Computed properties of Ba2AgIn2 (C2/m)

The starting structure is a calculated one from the Alexandria database (agm005841451).

We optimised the atoms and lattice with plane-wave PBEsol in our DFT code, keeping the symmetry. We then ran the hybrid HSE06 (our DFT code) and the hybrid HISS (our DFT code) on the result. For comparison we relaxed it with the machine-learned potential PET-OMAD-S.

Computing times, on virtual CPUs of a shared AMD EPYC server
Method | k-points | One run
PBEsol (our DFT code) | 7×7×3 | 92 s on 1 CPU
r2SCAN (VASP) | 7×7×3 | not given
HSE06 (our DFT code) | 7×7×3 | 52 s on 8 CPUs
HISS (our DFT code) | 7×7×3 | 52 s on 8 CPUs
PET-OMAD-S | n/a | under 1 s on 1 CPU
One run is the wall time to compute the 10-atom cell from scratch, at fixed geometry with those k-points, plus any analysis of its bands, orbitals and charges, which differs between methods.

HSE06 tends to make a metal's bands too wide and its moments too large, so a GGA is often nearer to measurement. HISS tends to make a metal's bands too wide and its moments too large, so a GGA is often nearer to measurement. HISS is a doubly range-separated hybrid on PBE, with exact exchange only at middle range. The density of states is a broadened average over interpolated bands, and can be 20% or more from the value at the Fermi level itself.

The crystal is monoclinic (C2/m). Its primitive cell in POSCAR format:
Ba2AgIn2
1.0
6.2613 -2.6088 -0.0087
6.2613 2.6088 -0.0087
-3.7088 0 9.5136
Ag In Ba
2 4 4
Direct
0.2211 0.2211 0.7289
0.7789 0.7789 0.2711
0.3989 0.3989 0.343
0.6011 0.6011 0.657
0.4645 0.4645 0.8497
0.5355 0.5355 0.1503
0.1138 0.1138 0.396
0.8862 0.8862 0.604
0.1607 0.1607 0.0181
0.8393 0.8393 0.9819

Property | Method and value
Formation energy (eV/atom) | PBEsol gives −0.395, PET-OMAD-S gives −0.371
Volume per atom (Å³) | PBEsol gives 31.06, PET-OMAD-S gives 31.43
Bulk modulus (GPa) | PBEsol gives 33, PET-OMAD-S gives 31
Density of states at E_F (states/eV per atom) | PBEsol gives 0.62, HSE06 gives 0.51, HISS gives 0.48
Shear modulus (GPa) | PBEsol gives 16, PET-OMAD-S gives 14
Debye temperature from elasticity (K) | PBEsol gives 166, PET-OMAD-S gives 154
Highest phonon at Γ (cm⁻¹) | PBEsol gives 148, PET-OMAD-S gives 143

It has no band gap in PBEsol, and the states at the Fermi level are mainly In p and Ba d. It has none in HSE06 or HISS either.

At 0 K, PBEsol finds no imaginary vibration at the zone centre.